Crystal record: NaAgPtH6 (P312)

NaAgPtH6 was derived from RbAgPtF6 (P312) by replacing Rb by Na, then replacing F by H.

How was it computed?
Structure relaxed by HSE06 in our DFT code. Relaxed separately: r2SCAN (our DFT code) and the machine-learned potential SevenNet-0.

Computing times, on virtual CPUs of a shared AMD EPYC server
Method | k-points | One run
HSE06 (our DFT code) | 5×5×6 | 38 s on 2 CPUs
r2SCAN (our DFT code) | 5×5×6 | 21 s on 1 CPU
r2SCAN+rVV10 (our DFT code) | 5×5×6 | 11 s on 1 CPU
TASK (VASP) | 5×5×6 | not given
M06-SX (VASP) | 3×3×4 | not given
SevenNet-0 | n/a | under 1 s on 1 CPU
One run is the wall time to compute the 9-atom cell from scratch, at fixed geometry with those k-points, plus any analysis of its bands, orbitals and charges, which differs between methods. Semilocal runs correct the energies, forces and stresses of M06-SX (VASP) for a coarse k-mesh, and a single run's time leaves them out.

The cell's proportions changed by 22% as it relaxed. Spin-orbit coupling is left out of the properties listed below, though the crystal holds Pt.

Where are the atoms?
The crystal is trigonal (P312). Its primitive cell in POSCAR format:
NaAgPtH6
1.0
5.0173 0 0
-2.5087 4.3451 0
0 0 4.8235
H Na Ag Pt
6 1 1 1
Direct
0.4065 0.0668 0.7028
0.9332 0.3397 0.7028
0.6603 0.5935 0.7028
0.9332 0.5935 0.2972
0.6603 0.0668 0.2972
0.4065 0.3397 0.2972
0 0 0
0.3333 0.6667 0.5
0.6667 0.3333 0.5

Na has 6 H at 2.38 Å; Ag has 6 H at 2.09 Å.

What does the calculation predict?
Property | Method and value
Band gap (eV) | HSE06 gives 2.70, r2SCAN gives 1.89
Formation energy (eV/atom) | HSE06 gives −0.167, r2SCAN gives −0.150, SevenNet-0 gives −0.168
Volume per atom (Å³) | HSE06 gives 11.68, r2SCAN gives 11.38, SevenNet-0 gives 10.92
Harmonic-mean electron mass (m_e) | r2SCAN gives 0.586
Harmonic-mean hole mass (m_e) | r2SCAN gives 0.60
Highest TO phonon at Γ (cm⁻¹) | HSE06 gives 2120, r2SCAN gives 2076, SevenNet-0 gives 2154

In HSE06 the gap is indirect.

What is known of its stability?
At 0 K, HSE06 finds no imaginary vibration at the zone centre, though local-orbital PBEsol in the program SIESTA finds almost no stiffness against one strain.